NbMoAs4 (P2/m)

NbMoAs4 was derived from NbAs2 (C2/m) by relaxing it anew from a structure of space group C2, then making a 1 + 1 superlattice of Nb and Ta (010) planes, then replacing Ta by Mo.

Method
The geometry is from r2SCAN (VASP, 450 eV cutoff) under symmetry constraints. Values from PBEsol (GPAW) and the machine-learned potential PET-OMat-S follow a separate relaxation.

Computing times, on virtual CPUs of a shared Intel Xeon server
Method | k-points | One run
r2SCAN (VASP) | 9×4×4 | not given
PBEsol (GPAW) | 9×4×4 | 2.1 min on 8 CPUs
revTPSS (VASP) | 9×4×4 | not given
HSE03 (VASP) | 5×2×2 | not given
PET-OMat-S | n/a | under 1 s on 1 CPU
One run is the wall time to compute the 12-atom cell from scratch, at fixed geometry with those k-points, plus any analysis of its bands, orbitals and charges, which differs between methods.

The density of states is a broadened average over interpolated bands, and can be 20% or more from the value at the Fermi level itself.

Structure
{"space_group": "P2/m (No. 10)", "abc_angstrom": [7.782, 3.375, 8.669], "angles": [90, 112.05, 90], "sites": [["As", "2m", 0.1166, 0, 0.1418], ["As", "2n", 0.389, 0.5, 0.3541], ["As", "2m", 0.2028, 0, 0.6007], ["As", "2n", 0.6977, 0.5, 0.0907], ["Mo", "2m", 0.4571, 0, 0.1552], ["Nb", "2n", 0.0427, 0.5, 0.3424]]}

Properties
Property | r2SCAN | PBEsol | PET-OMat-S
Formation energy (eV/atom) | −0.440 | −0.447 | −0.363
Volume per atom (Å³) | 17.59 | 17.14 | 17.86
Bulk modulus (GPa) | n/a | n/a | 118
Density of states within 0.4 eV of E_F (states/eV per atom) | 0.34 | 0.36 | n/a

It has no band gap in r2SCAN, and the states at the Fermi level are mainly Mo d and Nb d.

Stability
At 0 K, PET-OMat-S finds no imaginary vibration in a supercell of 48 atoms.